Relaxed structures: In5GaAlN7

One point defect at a time was put into In5GaAlN7: N vacancy (site 4 of 7); Al-on-In antisite (site 3 of 5). The perfect cell has 42 atoms. Its lattice was held, and the atoms relaxed.

A neutral N vacancy (site 4 of 7) in In5GaAlN7 (R3m), 42-atom cell, relaxed in PBE:
41
Lattice="5.178 -2.9895 0 0 -5.9791 0 1.726 -0.9965 -19.8752" pbc="T T T"
N 3.452 -5.979 -19.412
N 1.726 -2.99 -19.414
N 5.178 -2.99 -19.414
In 3.452 -5.979 -17.202
In 1.726 -2.989 -17.205
In 5.178 -2.99 -17.205
N 1.725 -4.982 -16.389
N 5.179 -4.982 -16.389
N 3.452 -1.994 -16.389
In 3.452 -7.971 -14.227
In 1.726 -4.982 -14.227
In 5.177 -4.983 -14.227
N 5.178 -6.976 -13.415
N 3.451 -3.985 -13.418
N 1.725 -0.996 -13.418
In 1.837 -6.909 -11.258
In 5.065 -6.91 -11.255
In 3.45 -4.115 -11.258
N 1.725 -2.988 -10.486
N 5.176 -2.99 -10.486
Ga 1.726 -2.99 -8.538
Ga 5.178 -2.99 -8.538
Ga 3.454 -5.98 -8.312
N 3.453 -7.962 -7.951
N 1.737 -4.989 -7.951
N 5.17 -4.988 -7.951
In 1.721 -4.98 -5.705
In 5.184 -4.979 -5.704
In 3.452 -2 -5.704
N 1.729 -6.974 -4.918
N 5.176 -6.975 -4.919
N 3.452 -3.989 -4.918
In 5.178 -6.976 -2.738
In 3.452 -3.986 -2.737
In 1.726 -0.997 -2.737
N 3.452 -5.979 -1.94
N 1.726 -2.99 -1.94
N 5.178 -2.989 -1.94
Al 3.452 -5.979 -0.062
Al 1.726 -2.99 -0.062
Al 5.178 -2.99 -0.062

A neutral Al-on-In antisite (site 3 of 5) in In5GaAlN7 (R3m), 42-atom cell, relaxed in PBE:
42
Lattice="5.178 -2.9895 0 0 -5.9791 0 1.726 -0.9965 -19.8752" pbc="T T T"
N 3.45 -5.978 -19.387
N 1.728 -2.988 -19.387
N 5.178 -2.992 -19.387
In 3.445 -5.975 -17.16
In 1.733 -2.985 -17.16
In 5.178 -2.998 -17.16
N 3.464 -7.965 -16.331
N 1.714 -4.976 -16.331
N 5.178 -4.997 -16.331
In 3.487 -7.952 -14.147
In 1.691 -4.963 -14.147
In 5.178 -5.023 -14.147
N 3.452 -3.986 -13.407
N 1.726 -0.997 -13.407
N 5.178 -6.976 -13.167
Al 5.178 -6.976 -11.228
In 3.452 -3.986 -11.246
In 1.726 -0.996 -11.246
N 5.178 -8.789 -10.55
N 3.607 -6.069 -10.55
N 1.571 -3.079 -10.55
Ga 5.178 -8.933 -8.583
Ga 3.483 -5.997 -8.583
Ga 1.696 -3.007 -8.583
N 1.743 -4.993 -7.977
N 5.178 -4.963 -7.977
N 3.435 -2.003 -7.977
In 1.732 -4.986 -5.765
In 5.178 -4.976 -5.765
In 3.446 -1.997 -5.765
N 5.178 -6.976 -4.952
N 3.452 -3.986 -4.936
N 1.726 -0.996 -4.936
In 5.178 -6.975 -2.766
In 3.452 -3.986 -2.756
In 1.726 -0.996 -2.756
N 5.178 -8.966 -1.94
N 3.454 -5.98 -1.937
N 1.724 -2.991 -1.94
Al 5.178 -8.967 -0.053
Al 1.725 -2.99 -0.053
Al 3.453 -5.98 -0.05
